Crystal record: MnFe3Pd2Ni2 (P4mm)

The starting structure is that of NiFe (P4/mmm), with 1/4 of the Fe replaced by Mn and 1/2 of the Ni replaced by Pd in one ordered arrangement.

How was it computed?
VASP relaxed the cell in PBE, with PBE PAW potentials (Mn_pv, Fe, Ni, Pd), a 500 eV cutoff, Gaussian smearing of 0.1 eV. That geometry also served for r2SCAN (VASP). A copy was also relaxed with the machine-learned potential PET-OMat-S.

Computing times, on virtual CPUs of a shared server
Method | k-points | Work | Runs | Total CPU time
PBE (VASP) | 13×13×3 | 4 cells of 8 atoms, relaxed | 27 | 4.6 h
r2SCAN (VASP) | 13×13×3 | 2 cells of 8 atoms, fixed geometry | 13 | 2.5 h
PET-OMat-S | n/a | 4 cells of 8 atoms, relaxed, some with phonons and elastic constants | 166 | 0.8 min
This crystal was computed as one of a series. A total includes any relaxation, mostly from another method's geometry, and further runs for band edges, spin states, other properties or references, whose cells and meshes can differ.

The formation energy's elemental references include antiferromagnetic fcc Mn. The density of states is a broadened average over interpolated bands, and can be 20% or more from the value at the Fermi level itself. The spins were started parallel, and another order may lie lower.

What does the calculation predict?
Property | PBE | PET-OMat-S | r2SCAN
Formation energy (eV/atom) | −0.032 | −0.043 | n/a
Spin moment per atom (μB) | 1.76 | n/a | 1.89
Volume per atom (Å³) | 12.86 | 12.78 | n/a
Bulk modulus (GPa) | n/a | 111 | n/a
Density of states at E_F (states/eV per atom) | 0.78 | n/a | 0.67

It has no band gap in PBE.

What is known of its stability?
At 0 K, PET-OMat-S finds no imaginary vibration at the zone centre.

Where are the atoms?
The crystal is tetragonal (P4mm). Its primitive cell in extended XYZ format, in Å:
8
Lattice="2.6758 0 0 0 2.6758 0 0 0 14.3727" pbc="T T T"
Mn 0 0 0.251
Fe 0 0 3.609
Fe 0 0 6.945
Fe 0 0 10.76
Ni 1.338 1.338 1.957
Ni 1.338 1.338 5.267
Pd 1.338 1.338 8.856
Pd 1.338 1.338 12.66